Relaxed structures: GaBN2

In GaBN2, every Ga atom was replaced by Al, Sc or In. Each began in the structure of GaBN2, and the atoms and the lattice relaxed within its symmetry.

GaBN2 (P3m1), relaxed in rMS-RPBEl (VASP):
{"group": "P3m1", "cell": {"a": 2.893, "c": 4.804}, "sites": [["B", "1a", 0, 0, 0.0142], ["Ga", "1b", "1/3", "2/3", 0.5018], ["N", "1a", 0, 0, 0.3297], ["N", "1b", "1/3", "2/3", 0.9043]]}

AlBN2 (P3m1), relaxed in rMS-RPBEl (VASP):
{"group": "P3m1", "cell": {"a": 2.873, "c": 4.683}, "sites": [["Al", "1b", "1/3", "2/3", 0.4946], ["B", "1a", 0, 0, 0.0143], ["N", "1a", 0, 0, 0.3409], ["N", "1b", "1/3", "2/3", 0.9001]]}

ScBN2 (P3m1), unstable to distortion according to a learned potential, relaxed in rMS-RPBEl (VASP):
{"group": "P3m1", "cell": {"a": 3.114, "c": 4.99}, "sites": [["B", "1a", 0, 0, 0.0216], ["N", "1a", 0, 0, 0.3172], ["N", "1b", "1/3", "2/3", 0.9191], ["Sc", "1b", "1/3", "2/3", 0.492]]}

InBN2 (P3m1), unstable to distortion according to a learned potential, relaxed in rMS-RPBEl (VASP):
{"group": "P3m1", "cell": {"a": 3.072, "c": 5.229}, "sites": [["B", "1a", 0, 0, 0.0214], ["In", "1b", "1/3", "2/3", 0.5093], ["N", "1a", 0, 0, 0.3012], ["N", "1b", "1/3", "2/3", 0.9181]]}

InBN2 (P3m1), held on the lattice of GaBN2, relaxed in rMS-RPBEl (VASP):
{"group": "P3m1", "cell": {"a": 2.893, "c": 4.804}, "sites": [["B", "1a", 0, 0, 0.0101], ["In", "1b", "1/3", "2/3", 0.515], ["N", "1a", 0, 0, 0.3007], ["N", "1b", "1/3", "2/3", 0.9242]]}
